Relaxed structures: SrCuP

The amount of Ni in SrCuP was varied, by putting it in place of one Cu atom in cells of 24 and 12 atoms. In each cell the atoms and the lattice relaxed.

SrCuP (P63/mmc), relaxed in optB88-vdW (CP2K):
{"group": "P6_3/mmc", "cell": {"a": 4.149, "c": 8.472}, "sites": [["Cu", "2d", "1/3", "2/3", 0.75], ["P", "2c", "1/3", "2/3", 0.25], ["Sr", "2a", 0, 0, 0]]}

Ni substituting for Cu in SrCuP (P63/mmc), 12.5% Ni, relaxed in PBEsol (Quantum ESPRESSO):
{"group": "P-6m2", "cell": {"a": 8.067, "c": 8.493}, "sites": [["Cu", "1d", "1/3", "2/3", 0.5], ["Cu", "3j", 0.501, 0.002, 0], ["Cu", "3k", 0.3336, 0.1668, 0.5], ["Ni", "1a", 0, 0, 0], ["P", "1b", 0, 0, 0.5], ["P", "1c", "1/3", "2/3", 0], ["P", "3j", 0.3268, 0.1634, 0], ["P", "3k", 0.0002, 0.5001, 0.5], ["Sr", "2i", "2/3", "1/3", 0.2491], ["Sr", "6n", 0.1651, 0.3301, 0.2478]]}

Ni substituting for Cu in SrCuP (P63/mmc), 12.5% Ni, relaxed in optB88-vdW (CP2K):
{"group": "P-6m2", "cell": {"a": 8.236, "c": 8.545}, "sites": [["Cu", "1d", "1/3", "2/3", 0.5], ["Cu", "3j", 0.5008, 0.0015, 0], ["Cu", "3k", 0.3336, 0.1668, 0.5], ["Ni", "1a", 0, 0, 0], ["P", "1b", 0, 0, 0.5], ["P", "1c", "1/3", "2/3", 0], ["P", "3j", 0.3258, 0.1629, 0], ["P", "3k", 0.0001, 0.5001, 0.5], ["Sr", "2i", "2/3", "1/3", 0.2491], ["Sr", "6n", 0.165, 0.33, 0.2483]]}

Ni substituting for Cu in SrCuP (P63/mmc), 25% Ni, relaxed in PBEsol (Quantum ESPRESSO):
12
Lattice="4.0059 0 0 -2.0029 3.4692 0 0 0 17.1222" pbc="T T T"
Sr 0 0 0.064
Ni 2.003 1.156 2.14
P 0 2.313 2.14
Sr 0 0 4.217
Cu 0 2.313 6.416
P 2.003 1.156 6.456
Sr 0 0 8.557
Cu 2.003 1.156 10.701
P 0 2.313 10.701
Sr 0 0 12.846
P 2.003 1.156 14.947
Cu 0 2.313 14.986

Ni substituting for Cu in SrCuP (P63/mmc), 25% Ni, relaxed in optB88-vdW (CP2K):
12
Lattice="4.0901 0 0 -2.0451 3.5421 0 0 0 17.2185" pbc="T T T"
Sr 0 0 0.057
Ni 2.045 1.181 2.152
P 0 2.361 2.152
Sr 0 0 4.248
P 2.045 1.181 6.492
Cu 0 2.361 6.455
Sr 0 0 8.605
Cu 2.045 1.181 10.762
P 0 2.361 10.762
Sr 0 0 12.918
P 2.045 1.181 15.031
Cu 0 2.361 15.068
